Relaxed structures: MnIn2O4

In MnIn2O4, one O atom in 16 was replaced by N, F or Br. All runs used one cell of 28 atoms, in which the atoms and the lattice relaxed.

MnIn2O4 (I41/amd), spin-polarized, relaxed in r2SCAN:
{"group": "I4_1/amd", "origin": 2, "cell": {"a": 6.386, "c": 9.031}, "sites": [["In", "8c", 0, 0, 0], ["Mn", "4b", 0, 0.25, 0.375], ["O", "16h", 0, 0.0167, 0.7584]]}

MnIn2O4 (started in I41/amd), spin-polarized, relaxed in PBE:
{"group": "Fd-3m", "origin": 2, "cell": {"a": 9.123}, "sites": [["In", "16d", 0, 0, 0.5], ["Mn", "8a", 0.125, 0.125, 0.125], ["O", "32e", 0.0075, 0.0075, 0.7425]]}

N substituting for O in MnIn2O4 (I41/amd), 1 in 16, spin-polarized, relaxed in r2SCAN:
28
Lattice="0 6.3513 0.0266 -6.391 0 0 0 0.0377 9.0062" pbc="T T T"
O -3.196 1.695 1.033
In -4.787 3.172 1.149
In -1.604 3.172 1.149
O -3.196 4.657 1.087
O 0 1.694 1.216
O 0 4.644 1.255
Mn -3.196 6.358 2.274
In 0 1.568 3.38
O -4.856 3.151 3.369
O -1.535 3.151 3.369
In 0 4.746 3.43
O -4.909 6.328 3.445
O -1.482 6.328 3.445
Mn -3.196 3.14 4.565
O 0 1.526 5.547
In -4.779 0.062 5.605
In -1.612 0.062 5.605
N -3.196 1.598 5.628
O 0 4.925 5.585
O -3.196 4.82 5.696
Mn 0 3.211 6.77
O -4.689 0.045 7.805
O -1.702 0.045 7.805
In -3.196 1.672 7.835
In -3.196 4.82 7.907
O -4.706 3.25 7.992
O -1.686 3.25 7.992
Mn 0 6.375 9.026

N substituting for O in MnIn2O4 (I41/amd), 1 in 16, spin-polarized, relaxed in PBE:
28
Lattice="0 6.4152 0.0248 -6.4558 0 0 0 0.0351 9.0938" pbc="T T T"
O -3.228 1.7 1.049
O -3.228 4.713 1.102
O 0 1.699 1.215
In -4.835 3.203 1.158
In -1.621 3.203 1.158
O 0 4.704 1.252
Mn -3.228 6.421 2.293
In 0 1.586 3.412
O -4.894 3.183 3.409
O -1.562 3.183 3.409
In 0 4.795 3.46
O -4.947 6.394 3.468
O -1.508 6.394 3.468
Mn -3.228 3.162 4.621
O 0 1.556 5.612
O 0 4.967 5.645
In -4.827 0.065 5.66
In -1.629 0.065 5.66
N -3.228 1.618 5.678
O -3.228 4.847 5.738
Mn 0 3.248 6.835
O -4.752 0.039 7.895
O -1.704 0.039 7.895
In -3.228 1.683 7.909
In -3.228 4.864 7.982
O -4.764 3.278 8.058
O -1.692 3.278 8.058
Mn 0 6.435 9.109

F substituting for O in MnIn2O4 (I41/amd), 1 in 16, spin-polarized, relaxed in r2SCAN:
28
Lattice="0 6.4184 0.0114 -6.4428 0 0 0 0.0162 9.0855" pbc="T T T"
Mn 0 0.02 0.005
O -3.221 1.719 1.129
In -4.84 3.219 1.138
In -1.602 3.219 1.138
O -3.221 4.707 1.07
O 0 1.718 1.225
O 0 4.721 1.2
Mn -3.221 6.409 2.311
O -4.955 3.233 3.327
O -1.488 3.233 3.327
In 0 1.616 3.422
In 0 4.837 3.384
O -4.933 0.013 3.522
O -1.509 0.013 3.522
Mn -3.221 3.424 4.381
O 0 1.466 5.618
O 0 4.852 5.605
F -3.221 1.616 5.677
In -4.888 6.351 5.709
In -1.555 6.351 5.709
O -3.221 4.976 5.755
Mn 0 3.163 6.847
O -4.708 0.018 7.851
O -1.735 0.018 7.851
O -4.703 3.184 8.023
O -1.74 3.184 8.023
In -3.221 4.799 7.963
In -3.221 1.579 8.07

F substituting for O in MnIn2O4 (I41/amd), 1 in 16, spin-polarized, relaxed in PBE:
28
Lattice="0 6.484 0.0085 -6.5066 0 0 0 0.012 9.1818" pbc="T T T"
Mn 0 0.018 0.01
O -3.253 1.72 1.149
In -4.888 3.25 1.148
In -1.618 3.25 1.148
O -3.253 4.764 1.086
O 0 1.722 1.231
O 0 4.781 1.203
Mn -3.253 6.471 2.336
O -4.994 3.268 3.364
O -1.513 3.268 3.364
In 0 4.887 3.417
In 0 1.631 3.459
O -4.972 0.012 3.553
O -1.535 0.012 3.553
Mn -3.253 3.473 4.409
O 0 1.489 5.685
F -3.253 1.657 5.722
O 0 4.887 5.673
O -3.253 5.016 5.803
In -4.937 6.412 5.769
In -1.57 6.412 5.769
Mn 0 3.191 6.918
O -4.767 0.01 7.944
O -1.74 0.01 7.944
In -3.253 4.839 8.044
O -4.76 3.209 8.1
O -1.746 3.209 8.1
In -3.253 1.585 8.16

Br substituting for O in MnIn2O4 (I41/amd), 1 in 16, spin-polarized, relaxed in r2SCAN:
28
Lattice="0 6.4757 0.0015 -6.509 0 0 0 0.0023 9.1805" pbc="T T T"
Mn 0 0.002 0.032
In -4.911 3.232 1.139
In -1.598 3.232 1.139
O -3.255 4.721 1.116
O -3.255 1.722 1.208
O 0 4.75 1.175
O 0 1.706 1.271
Mn -3.255 6.467 2.358
O -5.041 3.304 3.299
O -1.468 3.304 3.299
In 0 4.894 3.364
In 0 1.629 3.489
O -4.997 6.44 3.579
O -1.512 6.44 3.579
Mn -3.255 3.975 4.019
Br -3.255 1.93 5.558
O 0 1.397 5.695
O 0 4.797 5.667
O -3.255 5.063 5.806
In -4.991 6.305 5.81
In -1.518 6.305 5.81
Mn 0 3.103 6.953
O -4.752 6.418 7.974
O -1.757 6.418 7.974
In -3.255 4.766 8.055
O -4.75 3.151 8.157
O -1.759 3.151 8.157
In -3.255 1.495 8.281

Br substituting for O in MnIn2O4 (I41/amd), 1 in 16, spin-polarized, relaxed in PBE:
28
Lattice="0 6.5367 0.0027 -6.5755 0 0 0 0.0039 9.2746" pbc="T T T"
Mn 0 6.536 0.038
In -4.959 3.257 1.15
In -1.617 3.257 1.15
O -3.288 4.769 1.126
O -3.288 1.704 1.234
O 0 4.807 1.177
O 0 1.713 1.276
Mn -3.288 6.491 2.404
O -5.08 3.355 3.334
O -1.496 3.355 3.334
In 0 4.955 3.391
In 0 1.655 3.526
O -5.041 6.515 3.607
O -1.534 6.515 3.607
Mn -3.288 4.007 4.064
Br -3.288 1.96 5.615
O 0 4.842 5.741
O 0 1.433 5.763
O -3.288 5.109 5.847
In -5.042 6.371 5.871
In -1.534 6.371 5.871
Mn 0 3.137 7.028
In -3.288 4.805 8.133
O -4.814 6.473 8.065
O -1.762 6.473 8.065
O -4.811 3.176 8.233
O -1.765 3.176 8.233
In -3.288 1.498 8.374
